Magnetic moments of CaCr2B2O7 (R-3c)

The starting structure is that of CaAl2B2O7 (R-3c), with Al replaced by Cr.

Method
VASP relaxed the atoms and the lattice in PBE+U, with PBE PAW potentials (B, O, Ca_pv, Cr_pv), a 520 eV cutoff, Gaussian smearing of 0.05 eV, U = 3.7 eV on Cr d and 5×5×5 k-points along the computed cell's own vectors. r2SCAN was run once at that geometry, with no U, from the same starting spins. Its potential for Cr has the 3p shell in the core. The spins are collinear and spin–orbit coupling is left out, so no moment has an orbital part. An atom's moment is the part within a sphere round it, so the atoms' moments needn't add up to the cell's. In a test, such moments on V to Ni lay typically 0.2 to 0.4 μB from measured ordered moments. In a test, a search of spin orders like the one below ended with antiparallel spins for three in four known antiferromagnets, and with parallel ones for seven in eight ferromagnets.

Computing times, on virtual CPUs of a shared server
Method | k-points | Work | Runs | Total CPU time
PBE+U (VASP) | 5×5×5 | 1 cell of 24 atoms, relaxed | 7 | 5.6 h
r2SCAN (VASP) | 5×5×5 | 1 cell of 24 atoms, fixed geometry | 1 | 70 min
A total includes any relaxation, mostly from another method's geometry, and further runs for band edges, spin states, other properties or references, whose cells and meshes can differ.

The PBE+U formation energy is against the pure elements, each relaxed by the same method but with no U on Cr. It includes the fitted corrections of Wang et al. (2021) that the Materials Project uses: −0.687 eV for each O and −1.999 eV for each Cr. In a test on known compounds, such values lay typically 0.05 eV per atom from measured enthalpies, and over 0.18 in one case of ten. It doesn't show whether the crystal is stable against other compounds.

Results
Net spin moment of the 24-atom cell: PBE+U gives 0.00 μB, r2SCAN gives 0.00 μB
Formation energy: PBE+U gives −2.590 eV/atom
Volume: PBE+U gives 14.89 Å³ per atom

In PBE+U the state given has antiparallel spins that cancel, and a gap at the computed k-points. Its spins started with sizes of 4 μB on Cr. The crystal was first relaxed from a start with parallel spins, and two other patterns of signs were then tried at that geometry. The lower lay 24 meV per atom of Cr below the first state, so it was relaxed in its turn and is the one given. The first had parallel spins, with a net moment of 12.00 μB for this cell. An order that wasn't tried may lie lower. The relaxation kept the symmetry of the atoms and their starting spins. Any distortions of under 0.02 Å were then averaged out.

Structure
The crystal is trigonal (R-3c). Its 24-atom cell in extended XYZ format, in Å:
24
Lattice="-4.9138 0 0 2.4569 -4.2554 0 2.4569 1.4185 17.0957" pbc="T T T"
B -2.457 -1.418 1.522
B 0 0 7.026
B 2.457 -1.418 15.574
B 0 -2.837 10.07
O 1.381 -2.927 10.042
O -1.844 -0.177 1.495
O 1.844 -2.66 15.601
O -1.688 -3.104 7.053
O -1.381 0.09 7.053
O -0.613 -1.596 10.042
O 1.076 -1.508 1.495
O -1.076 -1.329 15.601
O -1.688 -2.57 1.495
O 0.613 -1.241 7.053
O 1.688 0.267 10.042
O 0 -2.837 4.274
O 1.688 -0.267 15.601
O 0 0 12.822
Ca 0 0 0
Ca 2.457 -1.418 8.548
Cr 0 -2.837 2.424
Cr 0 0 10.972
Cr 0 0 14.672
Cr 0 -2.837 6.124

Spin moments in μB, in the same order of atoms:
PBE+U: 0.02 −0.02 −0.02 0.02 −0.01 −0.01 0.01 0.01 0.01 −0.01 −0.01 0.01 −0.01 0.01 −0.01 0.00 0.01 0.00 0.00 0.00 2.83 2.83 −2.83 −2.83
r2SCAN: 0.02 −0.02 −0.02 0.02 0.00 0.00 0.00 0.00 0.00 0.00 0.00 0.00 0.00 0.00 0.00 0.00 0.00 0.00 0.00 0.00 2.73 2.73 −2.73 −2.73